Cs3Ta2NbO9 (P-3m1)

Cs3Ta2NbO9 was derived from K3Ta2NbO9 (P-3m1; itself made from KTaO3 by substitution) by replacing K by Cs.

How was it computed?
Structure relaxed by PBE in the program VASP. Also run on that structure: the hybrid HSE06@PBE (GPAW). Relaxed separately: the machine-learned potential SevenNet-l3i5.

Computing times, on virtual CPUs of a shared server
Method | k-points | One run
PBE (VASP) | 6×6×4 | not given
HSE06@PBE (GPAW) | 3×3×2 | 4.1 min on 4 CPUs
SevenNet-l3i5 | n/a | under 1 s on 1 CPU
One run is the wall time to compute the 15-atom cell from scratch, at fixed geometry with those k-points, plus any analysis of its bands, orbitals and charges, which differs between methods.

A machine-learned potential finds that this structure, once disturbed, distorts and gains at least 202 meV per atom.

Where are the atoms?
The crystal is trigonal (P-3m1). Its primitive cell in fractional coordinates:
a, b, c = 5.861, 5.861, 7.178 Å; α, β, γ = 90°, 90°, 120°
O 0.5 0 0
O 0.1668 0.8332 0.333
O 0.6663 0.8332 0.333
O 0.1668 0.3337 0.333
O 0.8332 0.1668 0.667
O 0.3337 0.1668 0.667
O 0.8332 0.6663 0.667
O 0.5 0.5 0
O 0 0.5 0
Cs 0.6667 0.3333 0.3341
Cs 0.3333 0.6667 0.6659
Cs 0 0 0
Nb 0 0 0.5
Ta 0.3333 0.6667 0.1662
Ta 0.6667 0.3333 0.8338

Ta has 6 O at 2.07 Å; Nb has 6 O at 2.07 Å.

What is known of its stability?
At 0 K, SevenNet-l3i5 finds it unstable, with imaginary vibration at the zone centre (down to 267i cm⁻¹).

What does the calculation predict?
Property | Method and value
Band gap (eV) | PBE gives 1.66, HSE06@PBE gives 3.35
Formation energy (eV/atom) | PBE gives −2.345, SevenNet-l3i5 gives −2.308
Volume per atom (Å³) | PBE gives 14.23, SevenNet-l3i5 gives 14.33
Bulk modulus (GPa) | SevenNet-l3i5 gives 174
Harmonic-mean electron mass (m_e) | PBE gives 0.413

In PBE the gap is direct; the valence edge is mainly O p; the conduction edge is mainly Ta d and Nb d.